Relaxed structures: EuTiO3

Biaxial strain was applied to EuTiO3 in the (001) plane. Positive strain is tensile. Indices refer to the conventional cell of the ordered crystal (I4/mcm). The atoms and the rest of the lattice relaxed, so that the only stress is the imposed one.

EuTiO3 (I4/mcm), spin-polarized, relaxed in LDA:
{"group": "I4/mcm", "cell": {"a": 5.368, "c": 7.779}, "sites": [["Eu", "4b", 0, 0.5, 0.25], ["O", "4a", 0, 0, 0.25], ["O", "8h", 0.1984, 0.3016, 0], ["Ti", "4c", 0, 0, 0]]}

EuTiO3 (I4/mcm), spin-polarized, relaxed in r2SCAN:
{"group": "I4/mcm", "cell": {"a": 5.474, "c": 7.868}, "sites": [["Eu", "4b", 0, 0.5, 0.25], ["O", "4a", 0, 0, 0.25], ["O", "8h", 0.2071, 0.2929, 0], ["Ti", "4c", 0, 0, 0]]}

EuTiO3 (I4/mcm), -1.2% biaxial strain in the (001) plane, spin-polarized, relaxed in LDA:
{"group": "I4/mcm", "cell": {"a": 5.304, "c": 7.849}, "sites": [["Eu", "4b", 0, 0.5, 0.25], ["O", "4a", 0, 0, 0.25], ["O", "8h", 0.1945, 0.3055, 0], ["Ti", "4c", 0, 0, 0]]}

EuTiO3 (I4/mcm), +1.2% biaxial strain in the (001) plane, spin-polarized, relaxed in LDA:
{"group": "I4/mcm", "cell": {"a": 5.433, "c": 7.715}, "sites": [["Eu", "4b", 0, 0.5, 0.25], ["O", "4a", 0, 0, 0.25], ["O", "8h", 0.2019, 0.2981, 0], ["Ti", "4c", 0, 0, 0]]}

EuTiO3 (I4/mcm), +2.4% biaxial strain in the (001) plane, spin-polarized, relaxed in LDA:
{"group": "I4/mcm", "cell": {"a": 5.497, "c": 7.657}, "sites": [["Eu", "4b", 0, 0.5, 0.25], ["O", "4a", 0, 0, 0.25], ["O", "8h", 0.205, 0.295, 0], ["Ti", "4c", 0, 0, 0]]}

EuTiO3 (I4/mcm), +2.4% biaxial strain in the (001) plane, spin-polarized, relaxed in r2SCAN:
{"group": "I4/mcm", "cell": {"a": 5.605, "c": 7.744}, "sites": [["Eu", "4b", 0, 0.5, 0.25], ["O", "4a", 0, 0, 0.25], ["O", "8h", 0.214, 0.286, 0], ["Ti", "4c", 0, 0, 0]]}

EuTiO3 (I4/mcm), +2.4% biaxial strain in the (001) plane, other dimensions held, spin-polarized, relaxed in LDA:
{"group": "I4/mcm", "cell": {"a": 5.497, "c": 7.779}, "sites": [["Eu", "4b", 0, 0.5, 0.25], ["O", "4a", 0, 0, 0.25], ["O", "8h", 0.2034, 0.2966, 0], ["Ti", "4c", 0, 0, 0]]}
